Relaxed structures: InAlP2

The Al and In atoms of InAlP2 were arranged in different patterns on the sites that they share. All patterns used one cell of 16 atoms with 8 of these sites, and the atoms and the lattice relaxed.

InAlP2 (Ima2), relaxed in PBE:
{"group": "Ima2", "cell": {"a": 8.098, "b": 8.104, "c": 11.449}, "sites": [["Al", "4a", 0, 0, 0], ["Al", "4b", 0.25, 0.2495, 0.2503], ["In", "4a", 0, 0, 0.4992], ["In", "4b", 0.25, 0.749, 0.75], ["P", "4b", 0.25, 0.0109, 0.1196], ["P", "4b", 0.25, 0.0121, 0.631], ["P", "8c", 0.0115, 0.2385, 0.875]]}

InAlP2 (F-43m), relaxed in PBE:
{"group": "F-43m", "cell": {"a": 11.46}, "sites": [["Al", "16e", 0.1252, 0.1252, 0.6252], ["In", "16e", 0.1259, 0.1259, 0.1259], ["P", "4a", 0, 0, 0], ["P", "4b", 0, 0, 0.5], ["P", "24g", 0.0114, 0.25, 0.75]]}
